Relaxed structures: LiCl

A uniaxial stress strained LiCl along [0001]. Positive strain is tensile. The atoms and the rest of the lattice relaxed, so that the only stress is the imposed one.

LiCl (P63mc), relaxed in PBE (VASP):
{"group": "P6_3mc", "cell": {"a": 3.923, "c": 6.278}, "sites": [["Cl", "2b", "1/3", "2/3", 0.9971], ["Li", "2b", "1/3", "2/3", 0.3779]]}

LiCl (P63mc), -0.8% uniaxial strain along [0001], relaxed in PBE (VASP):
{"group": "P6_3mc", "cell": {"a": 3.932, "c": 6.227}, "sites": [["Cl", "2b", "1/3", "2/3", 0.9959], ["Li", "2b", "1/3", "2/3", 0.3791]]}

LiCl (P63mc), +0.8% uniaxial strain along [0001], relaxed in PBE (VASP):
{"group": "P6_3mc", "cell": {"a": 3.913, "c": 6.327}, "sites": [["Cl", "2b", "1/3", "2/3", 0.9981], ["Li", "2b", "1/3", "2/3", 0.3769]]}

LiCl (P63mc), +1.6% uniaxial strain along [0001], relaxed in PBE (VASP):
{"group": "P6_3mc", "cell": {"a": 3.904, "c": 6.378}, "sites": [["Cl", "2b", "1/3", "2/3", 0.9991], ["Li", "2b", "1/3", "2/3", 0.3759]]}

LiCl (P63mc), +1.6% uniaxial strain along [0001], other dimensions held, relaxed in PBE (VASP):
{"group": "P6_3mc", "cell": {"a": 3.923, "c": 6.378}, "sites": [["Cl", "2b", "1/3", "2/3", 0.9986], ["Li", "2b", "1/3", "2/3", 0.3764]]}
